Relaxed structures: AgZnBi

One point defect at a time was put into AgZnBi: Bi-on-Ag antisite; Zn-on-Bi antisite; Ag-on-Bi antisite. The perfect cell has 24 atoms. Its lattice was held, and the atoms relaxed.

AgZnBi (C2/m), relaxed in PBEsol:
{"group": "C2/m", "cell": {"a": 8.16, "b": 4.579, "c": 7.898, "beta": 117.81}, "sites": [["Ag", "4i", 0.1703, 0, 0.3759], ["Bi", "4i", 0.2454, 0.5, 0.1618], ["Zn", "4i", 0.0188, 0.5, 0.6739]]}

A neutral Bi-on-Ag antisite in AgZnBi (C2/m), 24-atom cell, relaxed in PBEsol:
24
Lattice="4.4329 0 7.0124 3.7268 4.5793 -6.9636 -3.7268 4.5793 6.9636" pbc="T T T"
Bi 3.705 4.579 -4.351
Zn 1.388 2.295 -2.35
Zn 1.388 6.863 -2.35
Zn 5.52 4.579 -2.13
Bi 2.646 4.579 -1.077
Bi 1.471 2.4 1.055
Bi 5.287 4.579 1.066
Bi 1.471 6.758 1.055
Zn 2.684 4.579 2.445
Ag 4.06 2.311 2.64
Ag 4.06 6.847 2.64
Ag 0.034 4.579 2.664
Ag 4.45 4.579 4.424
Ag 0.361 2.343 4.468
Ag 0.361 6.816 4.468
Zn 1.728 4.579 4.843
Bi 3.091 2.289 5.891
Bi -1.105 4.579 5.857
Bi 3.091 6.869 5.891
Bi 1.694 4.579 8.022
Zn 3.004 2.443 9.207
Zn -0.932 4.579 9.243
Zn 3.004 6.716 9.207
Ag 0.735 4.579 11.323

A neutral Zn-on-Bi antisite in AgZnBi (C2/m), 24-atom cell, relaxed in PBEsol (doubtful: a reported test of magnetic order or of stability may not show what is said of it):
24
Lattice="4.4329 0 7.0124 3.7268 4.5793 -6.9636 -3.7268 4.5793 6.9636" pbc="T T T"
Ag 3.866 4.579 -4.653
Zn 2.604 4.579 -2.275
Zn 5.366 4.579 -2.285
Zn 1.372 2.362 -2.059
Zn 1.372 6.797 -2.059
Bi 1.482 2.402 1.1
Bi 1.482 6.756 1.1
Bi 5.421 4.579 1.234
Zn 2.706 4.579 2.46
Ag -0.006 4.579 2.683
Ag 4.083 2.291 2.767
Ag 4.083 6.867 2.767
Ag 0.341 2.259 4.391
Ag 0.341 6.9 4.391
Ag 4.391 4.579 4.553
Zn 1.674 4.579 4.838
Bi 2.976 2.229 5.895
Bi -1.07 4.579 5.874
Bi 2.976 6.93 5.895
Bi 1.804 4.579 8.257
Zn -0.951 4.579 9.163
Zn 3.085 2.242 9.353
Zn 3.085 6.916 9.353
Ag 0.711 4.579 11.406

A neutral Ag-on-Bi antisite in AgZnBi (C2/m), 24-atom cell, relaxed in PBEsol (doubtful: a reported test of magnetic order or of stability may not show what is said of it):
24
Lattice="4.4329 0 7.0124 3.7268 4.5793 -6.9636 -3.7268 4.5793 6.9636" pbc="T T T"
Ag 2.799 4.579 -3.408
Zn 1.633 2.415 -2.254
Zn 1.633 6.744 -2.254
Zn 4.635 4.579 -1.544
Ag 1.904 4.579 -0.606
Bi 1.539 2.061 0.997
Bi 1.539 7.098 0.997
Bi 5.473 4.579 1.146
Zn 2.786 4.579 1.978
Ag 0.158 4.579 2.263
Ag 4.038 2.202 2.659
Ag 4.038 6.957 2.659
Ag 0.68 2.256 4
Ag 0.68 6.903 4
Ag 4.451 4.579 4.271
Zn 1.871 4.579 4.485
Bi -0.765 4.579 5.599
Bi 3.17 2.179 5.697
Bi 3.17 6.98 5.697
Bi 1.771 4.579 8.12
Zn 3.157 2.325 9.148
Zn 3.157 6.833 9.148
Zn -1.4 4.579 10.141
Ag 1.074 4.579 11.212
